Relaxed structures: Cs2SnHg2Te4

Films of Cs2SnHg2Te4 were cut with (010) or (100) faces. Each has the bulk's composition, and bare surfaces. Indices refer to the conventional cell of the ordered crystal (C2/m). The in-plane lattice was held at the bulk's, and all atoms relaxed.

Cs2SnHg2Te4 (C2/m), relaxed in PBEsol (our DFT code):
{"group": "C2/m", "cell": {"a": 17.013, "b": 4.687, "c": 8.727, "beta": 108.43}, "sites": [["Cs", "4i", 0.1316, 0, 0.5736], ["Hg", "4i", 0.164, 0.5, 0.9696], ["Sn", "2a", 0, 0, 0], ["Te", "4i", 0.0053, 0.5, 0.7537], ["Te", "4i", 0.1967, 0, 0.1723]]}

Cs2SnHg2Te4 (C2/m), relaxed in r2SCAN (our DFT code):
{"group": "C2/m", "cell": {"a": 17.4, "b": 4.752, "c": 8.917, "beta": 108.73}, "sites": [["Cs", "4i", 0.1314, 0, 0.5698], ["Hg", "4i", 0.1639, 0.5, 0.9717], ["Sn", "2a", 0, 0, 0], ["Te", "4i", 0.0081, 0.5, 0.7576], ["Te", "4i", 0.1973, 0, 0.17]]}

Cs2SnHg2Te4 (C2/m), relaxed in LDA (VASP):
{"group": "C2/m", "cell": {"a": 16.821, "b": 4.638, "c": 8.584, "beta": 108.62}, "sites": [["Cs", "4i", 0.1316, 0, 0.5743], ["Hg", "4i", 0.1648, 0.5, 0.9692], ["Sn", "2a", 0, 0, 0], ["Te", "4i", 0.0044, 0.5, 0.7507], ["Te", "4i", 0.1969, 0, 0.1759]]}

Cs2SnHg2Te4 (C2/m), relaxed in r2SCAN+rVV10 (our DFT code):
{"group": "C2/m", "cell": {"a": 17.177, "b": 4.708, "c": 8.787, "beta": 108.64}, "sites": [["Cs", "4i", 0.132, 0, 0.5711], ["Hg", "4i", 0.1642, 0.5, 0.9701], ["Sn", "2a", 0, 0, 0], ["Te", "4i", 0.0065, 0.5, 0.7545], ["Te", "4i", 0.1972, 0, 0.1733]]}

The (010) surface of Cs2SnHg2Te4 (C2/m), 9.4 Å film, relaxed in HSE06 (our DFT code):
36
Lattice="16.8546 -0.0096 0 -1.8181 8.761 0 0 0 20.0311" pbc="T T F"
Cs 11.239 0.41 6.081
Cs 3.797 8.341 6.081
Hg 1.828 3.016 6.308
Hg 13.209 5.735 6.308
Te 10.944 4.335 6.361
Te 4.092 4.416 6.361
Sn 7.518 4.376 6.422
Te 16.232 2.088 6.539
Te -1.196 6.664 6.539
Te 7.64 2.103 8.158
Te 7.397 6.648 8.158
Sn 0 0 8.514
Hg 4.922 2.847 8.684
Hg 10.114 5.904 8.684
Te 3.169 0.446 8.793
Te 11.867 8.306 8.793
Cs 13.931 3.552 9.334
Cs 1.105 5.199 9.334
Cs 10.442 0.814 10.698
Cs 4.595 7.938 10.698
Te 4.349 3.93 11.238
Te 10.688 4.821 11.238
Hg 2.596 1.529 11.347
Hg 12.44 7.223 11.347
Sn 7.518 4.376 11.517
Te -0.122 2.273 11.873
Te 15.158 6.479 11.873
Te 8.141 2.279 13.492
Te 6.896 6.473 13.492
Sn 0 0 13.609
Te 13.429 0.031 13.67
Hg 5.69 1.36 13.723
Hg 9.346 7.392 13.723
Te 1.608 8.721 13.67
Cs 13.134 3.956 13.95
Cs 1.903 4.795 13.95

The (010) surface of Cs2SnHg2Te4 (C2/m), 9.4 Å film, relaxed in PBEsol (our DFT code):
36
Lattice="16.4846 0.0004 0 -1.773 8.5452 0 0 0 20.0311" pbc="T T F"
Te 4.174 3.985 6.117
Te 10.537 4.56 6.117
Hg 1.831 2.716 6.325
Hg 12.881 5.83 6.325
Cs 10.792 0.569 6.356
Cs 3.919 7.976 6.356
Te 15.806 2.02 6.656
Sn 7.356 4.273 6.725
Te -1.095 6.526 6.656
Te 7.613 2.001 8.453
Te 7.099 6.545 8.453
Hg 4.82 2.725 8.624
Hg 9.891 5.821 8.624
Sn 0 0 8.696
Te 3.093 0.377 8.877
Te 11.619 8.169 8.877
Cs 13.544 3.673 9.147
Cs 1.168 4.873 9.147
Cs 10.297 0.6 10.884
Cs 4.415 7.945 10.884
Te 4.263 3.896 11.154
Te 10.449 4.65 11.154
Sn 7.356 4.273 11.335
Hg 2.536 1.548 11.408
Hg 12.176 6.998 11.408
Te -0.257 2.272 11.579
Te 14.968 6.274 11.579
Sn 0 0 13.306
Te 8.034 2.253 13.375
Te 6.678 6.292 13.375
Hg 5.525 1.557 13.706
Cs 13.048 3.704 13.676
Cs 1.663 4.842 13.676
Hg 9.186 6.989 13.706
Te 3.181 0.287 13.914
Te 11.53 8.258 13.914

The (010) surface of Cs2SnHg2Te4 (C2/m), 9.4 Å film, relaxed in r2SCAN (our DFT code):
36
Lattice="16.8117 0.0393 0 -1.788 8.7345 0 0 0 20.0311" pbc="T T F"
Cs 11.219 0.413 6.052
Cs 3.805 8.361 6.052
Hg 1.812 3.019 6.32
Hg 13.212 5.755 6.32
Te 4.086 4.42 6.366
Sn 7.512 4.387 6.408
Te 10.938 4.354 6.366
Te 16.161 2.145 6.54
Te -1.138 6.629 6.54
Te 7.672 2.113 8.151
Te 7.352 6.661 8.151
Sn 0 0 8.499
Hg 4.939 2.837 8.687
Hg 10.084 5.937 8.687
Te 3.142 0.456 8.78
Te 11.882 8.318 8.78
Cs 13.881 3.642 9.337
Cs 1.143 5.132 9.337
Cs 10.443 0.784 10.694
Cs 4.581 7.989 10.694
Hg 2.573 1.55 11.344
Te 4.37 3.931 11.251
Te 10.653 4.843 11.251
Hg 12.451 7.224 11.344
Sn 7.512 4.387 11.532
Te -0.16 2.274 11.881
Te 15.184 6.5 11.881
Te 8.162 2.281 13.491
Te 6.861 6.493 13.491
Sn 0 0 13.623
Te 13.386 0.073 13.665
Hg 5.7 1.368 13.711
Hg 9.323 7.406 13.711
Te 1.638 8.701 13.665
Cs 13.105 4.013 13.979
Cs 1.919 4.761 13.979

The (010) surface of Cs2SnHg2Te4 (C2/m), 9.4 Å film, relaxed in r2SCAN+rVV10 (our DFT code):
36
Lattice="16.6047 0.043 0 -1.7639 8.6101 0 0 0 20.0311" pbc="T T F"
Cs 11.065 0.391 6.078
Cs 3.775 8.262 6.078
Hg 1.767 2.953 6.348
Hg 13.074 5.7 6.348
Sn 7.42 4.327 6.444
Te 10.799 4.301 6.374
Te 4.042 4.352 6.374
Te 15.903 2.116 6.585
Te -1.062 6.537 6.585
Te 7.622 2.079 8.207
Te 7.219 6.575 8.207
Sn 0 0 8.553
Hg 4.89 2.805 8.696
Hg 9.951 5.848 8.696
Te 3.104 0.44 8.778
Te 11.737 8.213 8.778
Cs 13.684 3.633 9.34
Cs 1.157 5.02 9.34
Cs 10.341 0.736 10.691
Cs 4.499 7.917 10.691
Hg 2.531 1.522 11.336
Te 4.316 3.886 11.253
Te 10.525 4.767 11.253
Hg 12.31 7.132 11.336
Sn 7.42 4.327 11.478
Te -0.202 2.248 11.825
Te 15.042 6.405 11.825
Te 8.122 2.254 13.446
Te 6.719 6.399 13.446
Sn 0 0 13.587
Te 13.226 0.069 13.657
Hg 5.654 1.373 13.683
Hg 9.187 7.28 13.683
Te 1.615 8.584 13.657
Cs 12.96 3.978 13.953
Cs 1.881 4.675 13.953

The (100) surface of Cs2SnHg2Te4 (C2/m), 8.1 Å film, relaxed in HSE06 (our DFT code):
9
Lattice="4.7364 0 0 0 8.9477 0 0 0 19.3487" pbc="T T F"
Te 2.368 3.274 6.24
Hg 0 2.197 7.138
Cs 2.368 6.915 7.52
Te 0 0.498 9.341
Sn 2.368 2.757 9.674
Te 0 5.016 10.008
Cs 2.368 7.547 11.829
Hg 0 3.317 12.21
Te 2.368 2.24 13.109

The (100) surface of Cs2SnHg2Te4 (C2/m), 8.1 Å film, relaxed in PBEsol (our DFT code):
9
Lattice="4.6875 0 0 0 8.7272 0 0 0 19.3487" pbc="T T F"
Te 2.344 3.177 6.282
Hg 0 2.128 7.233
Cs 2.344 6.796 7.526
Te 0 0.434 9.427
Sn 2.344 2.689 9.674
Te 0 4.944 9.922
Cs 2.344 7.31 11.823
Hg 0 3.25 12.116
Te 2.344 2.201 13.067

The (100) surface of Cs2SnHg2Te4 (C2/m), 8.1 Å film, relaxed in r2SCAN (our DFT code):
9
Lattice="4.7526 0 0 0 8.9156 0 0 0 19.3487" pbc="T T F"
Te 2.376 3.218 6.239
Hg 0 2.148 7.154
Cs 2.376 6.924 7.49
Te 0 0.479 9.389
Sn 2.376 2.747 9.674
Te 0 5.015 9.96
Cs 2.376 7.486 11.859
Hg 0 3.346 12.195
Te 2.376 2.277 13.109

The (100) surface of Cs2SnHg2Te4 (C2/m), 8.1 Å film, relaxed in LDA (VASP):
9
Lattice="4.6376 0 0 0 8.5836 0 0 0 19.3487" pbc="T T F"
Te 2.319 3.124 6.305
Hg 0 2.079 7.27
Cs 2.319 6.704 7.54
Te 0 0.396 9.453
Sn 2.319 2.645 9.674
Te 0 4.893 9.896
Cs 2.319 7.169 11.809
Hg 0 3.211 12.079
Te 2.319 2.166 13.044

The (100) surface of Cs2SnHg2Te4 (C2/m), 8.1 Å film, relaxed in r2SCAN+rVV10 (our DFT code):
9
Lattice="4.7086 0 0 0 8.789 0 0 0 19.3487" pbc="T T F"
Te 2.354 3.149 6.248
Hg 0 2.091 7.199
Cs 2.354 6.864 7.468
Te 0 0.443 9.438
Sn 2.354 2.708 9.674
Te 0 4.973 9.91
Cs 2.354 7.341 11.88
Hg 0 3.326 12.15
Te 2.354 2.267 13.101
